Relaxed structures: RbPt2Se3

In RbPt2Se3, every Rb atom was replaced by Na or K. Each began in the structure of RbPt2Se3, and the atoms and the lattice relaxed within its symmetry.

RbPt2Se3 (R-3m), relaxed in r2SCAN+D3(BJ) (our DFT code):
{"group": "R-3m", "cell": {"a": 7.39, "c": 19.895}, "sites": [["Pt", "3a", 0, 0, 0], ["Pt", "9e", 0, 0.5, 0], ["Rb", "6c", 0, 0, 0.1997], ["Se", "18h", 0.0083, 0.5042, 0.2702]]}

NaPt2Se3 (R-3m), relaxed in r2SCAN+D3(BJ) (our DFT code):
{"group": "R-3m", "cell": {"a": 7.361, "c": 17.103}, "sites": [["Na", "6c", 0, 0, 0.2051], ["Pt", "3a", 0, 0, 0], ["Pt", "9e", 0, 0.5, 0], ["Se", "18h", 0.0072, 0.5036, 0.2595]]}

KPt2Se3 (R-3m), relaxed in HSE06 (our DFT code):
{"group": "R-3m", "cell": {"a": 7.413, "c": 19.782}, "sites": [["K", "6c", 0, 0, 0.1994], ["Pt", "3a", 0, 0, 0], ["Pt", "9e", 0, 0.5, 0], ["Se", "18h", 0.007, 0.5035, 0.271]]}

KPt2Se3 (R-3m), held on the lattice of RbPt2Se3, relaxed in r2SCAN (our DFT code):
{"group": "R-3m", "cell": {"a": 7.43, "c": 20.434}, "sites": [["K", "6c", 0, 0, 0.2027], ["Pt", "3a", 0, 0, 0], ["Pt", "9e", 0, 0.5, 0], ["Se", "18h", 0.0072, 0.5036, 0.272]]}

KPt2Se3 (R-3m), held on the lattice of RbPt2Se3, relaxed in PBEsol (our DFT code):
{"group": "R-3m", "cell": {"a": 7.428, "c": 20.029}, "sites": [["K", "6c", 0, 0, 0.2022], ["Pt", "3a", 0, 0, 0], ["Pt", "9e", 0, 0.5, 0], ["Se", "18h", 0.0077, 0.5038, 0.2722]]}

KPt2Se3 (R-3m), held on the lattice of RbPt2Se3, relaxed in LDA (VASP):
{"group": "R-3m", "cell": {"a": 7.387, "c": 19.362}, "sites": [["K", "6c", 0, 0, 0.2015], ["Pt", "3a", 0, 0, 0], ["Pt", "9e", 0, 0.5, 0], ["Se", "18h", 0.0078, 0.5039, 0.27]]}

KPt2Se3 (R-3m), held on the lattice of RbPt2Se3, relaxed in HSE06 (our DFT code):
{"group": "R-3m", "cell": {"a": 7.423, "c": 20.755}, "sites": [["K", "6c", 0, 0, 0.2021], ["Pt", "3a", 0, 0, 0], ["Pt", "9e", 0, 0.5, 0], ["Se", "18h", 0.0064, 0.5032, 0.2738]]}
